Relaxed structures: NiTiO3

Biaxial strain was applied to NiTiO3 in the (0001) plane. Positive strain is tensile. The atoms and the rest of the lattice relaxed, so that the only stress is the imposed one.

NiTiO3 (R32), spin-polarized, not the ground state, relaxed in r2SCAN (VASP):
{"group": "R32", "cell": {"a": 5.003, "c": 27.638}, "sites": [["Ni", "6c", 0, 0, 0.0491], ["Ni", "6c", 0, 0, 0.1981], ["O", "9d", 0, 0.327, 0], ["O", "9e", 0, 0.2928, 0.5], ["O", "18f", 0.0145, 0.6986, 0.2514], ["Ti", "6c", 0, 0, 0.2976], ["Ti", "6c", 0, 0, 0.4497]]}

NiTiO3 (R32), spin-polarized, not the ground state, relaxed in PBEsol (VASP):
{"group": "R32", "cell": {"a": 4.947, "c": 27.719}, "sites": [["Ni", "6c", 0, 0, 0.3004], ["Ni", "6c", 0, 0, 0.4514], ["O", "9d", 0, 0.2977, 0], ["O", "9e", 0, 0.3258, 0.5], ["O", "18f", 0.0127, 0.6945, 0.7514], ["Ti", "6c", 0, 0, 0.0498], ["Ti", "6c", 0, 0, 0.2027]]}

NiTiO3 (R32), -1.5% biaxial strain in the (0001) plane, spin-polarized, not the ground state, relaxed in r2SCAN (VASP):
{"group": "R32", "cell": {"a": 4.928, "c": 28.025}, "sites": [["Ni", "6c", 0, 0, 0.301], ["Ni", "6c", 0, 0, 0.4514], ["O", "9d", 0, 0.2957, 0], ["O", "9e", 0, 0.3267, 0.5], ["O", "18f", 0.014, 0.6967, 0.7514], ["Ti", "6c", 0, 0, 0.0496], ["Ti", "6c", 0, 0, 0.2027]]}

NiTiO3 (R32), -1.5% biaxial strain in the (0001) plane, spin-polarized, not the ground state, relaxed in PBEsol (VASP):
{"group": "R32", "cell": {"a": 4.873, "c": 28.145}, "sites": [["Ni", "6c", 0, 0, 0.0481], ["Ni", "6c", 0, 0, 0.2004], ["O", "9d", 0, 0.3255, 0], ["O", "9e", 0, 0.3007, 0.5], ["O", "18f", 0.0124, 0.6927, 0.2514], ["Ti", "6c", 0, 0, 0.297], ["Ti", "6c", 0, 0, 0.4509]]}

NiTiO3 (R32), -3% biaxial strain in the (0001) plane, spin-polarized, not the ground state, relaxed in r2SCAN (VASP):
{"group": "R32", "cell": {"a": 4.853, "c": 28.421}, "sites": [["Ni", "6c", 0, 0, 0.0481], ["Ni", "6c", 0, 0, 0.1999], ["O", "9d", 0, 0.3265, 0], ["O", "9e", 0, 0.2988, 0.5], ["O", "18f", 0.0134, 0.6947, 0.2514], ["Ti", "6c", 0, 0, 0.297], ["Ti", "6c", 0, 0, 0.4511]]}

NiTiO3 (R32), -3% biaxial strain in the (0001) plane, spin-polarized, not the ground state, relaxed in PBEsol (VASP):
{"group": "R32", "cell": {"a": 4.799, "c": 28.576}, "sites": [["Ni", "6c", 0, 0, 0.0476], ["Ni", "6c", 0, 0, 0.2012], ["O", "9d", 0, 0.3253, 0], ["O", "9e", 0, 0.3037, 0.5], ["O", "18f", 0.012, 0.6908, 0.2514], ["Ti", "6c", 0, 0, 0.2967], ["Ti", "6c", 0, 0, 0.4517]]}

NiTiO3 (R32), -4.5% biaxial strain in the (0001) plane, spin-polarized, not the ground state, relaxed in r2SCAN (VASP):
{"group": "R32", "cell": {"a": 4.778, "c": 28.821}, "sites": [["Ni", "6c", 0, 0, 0.0476], ["Ni", "6c", 0, 0, 0.2008], ["O", "9d", 0, 0.3265, 0], ["O", "9e", 0, 0.3019, 0.5], ["O", "18f", 0.0126, 0.6924, 0.2513], ["Ti", "6c", 0, 0, 0.2966], ["Ti", "6c", 0, 0, 0.4518]]}

NiTiO3 (R32), -4.5% biaxial strain in the (0001) plane, spin-polarized, not the ground state, relaxed in PBEsol (VASP):
{"group": "R32", "cell": {"a": 4.725, "c": 29.006}, "sites": [["Ni", "6c", 0, 0, 0.2981], ["Ni", "6c", 0, 0, 0.4529], ["O", "9d", 0, 0.3067, 0], ["O", "9e", 0, 0.3253, 0.5], ["O", "18f", 0.0107, 0.6552, 0.418], ["Ti", "6c", 0, 0, 0.0476], ["Ti", "6c", 0, 0, 0.2037]]}

NiTiO3 (R32), -4.5% biaxial strain in the (0001) plane, other dimensions held, spin-polarized, not the ground state, relaxed in r2SCAN (VASP):
{"group": "R32", "cell": {"a": 4.778, "c": 27.636}, "sites": [["Ni", "6c", 0, 0, 0.048], ["Ni", "6c", 0, 0, 0.2002], ["O", "9d", 0, 0.3249, 0], ["O", "9e", 0, 0.3019, 0.5], ["O", "18f", 0.0098, 0.6911, 0.2512], ["Ti", "6c", 0, 0, 0.297], ["Ti", "6c", 0, 0, 0.451]]}
